Computed properties of TaPtGe (P21/m)

This crystal was built from VPtGe (P21/m) by replacing V by Ta.

Structure relaxed by r2SCAN in our DFT code. Relaxed separately: the hybrid HSE06 (our DFT code), PBEsol (our DFT code) and the hybrid HISS+SOC (our DFT code).

Computing times, on virtual CPUs of a shared AMD EPYC server
Method | k-points | One run
r2SCAN (our DFT code) | 10×11×6 | 84 s on 1 CPU
PBEsol (our DFT code) | 10×11×6 | 65 s on 1 CPU
r2SCAN+SOC (our DFT code) | 10×11×6 | 2.1 min on 2 CPUs
MS-PBEl (VASP) | 10×11×6 | not given
HSE06 (our DFT code) | 8×9×5 | 72 s on 4 CPUs
HISS+SOC (our DFT code) | 8×9×5 | 2.3 min on 16 CPUs
One run is the wall time to compute the 6-atom cell from scratch, at fixed geometry with those k-points, plus any analysis of its bands, orbitals and charges, which differs between methods.

HSE06 tends to make a metal's bands too wide and its moments too large, so a GGA is often nearer to measurement. HISS+SOC tends to make a metal's bands too wide and its moments too large, so a GGA is often nearer to measurement. HISS is a doubly range-separated hybrid on PBE, with exact exchange only at middle range. The density of states is a broadened average over interpolated bands, and can be 20% or more from the value at the Fermi level itself.

The crystal is monoclinic, P21/m (No. 11), with a = 4.257 Å, b = 3.524 Å, c = 6.588 Å, β = 100.6°. Its sites are Ta 2e (0.247, 3/4, 0.494); Ge 2e (0.338, 1/4, 0.818); Pt 2e (0.179, 1/4, 0.161).

Property | r2SCAN | HSE06 | PBEsol | HISS+SOC
Formation energy (eV/atom) | −0.382 | −0.487 | −0.412 | n/a
Volume per atom (Å³) | 16.19 | 16.07 | 15.93 | 15.87
Bulk modulus (GPa) | 194 | 201 | 200 | n/a
Density of states at E_F (states/eV per atom) | 0.35 | 0.28 | 0.37 | 0.26
Shear modulus (GPa) | 75 | 83 | 76 | n/a
Debye temperature from elasticity (K) | 292 | 306 | 293 | n/a
Highest phonon at Γ (cm⁻¹) | n/a | 253 | 246 | n/a

It has no band gap in r2SCAN. It has none in HSE06 or HISS+SOC either. The machine-learned potential SevenNet-l3i5 has no result, as it relaxes the crystal to another structure.

At 0 K, PBEsol finds no imaginary vibration at the zone centre.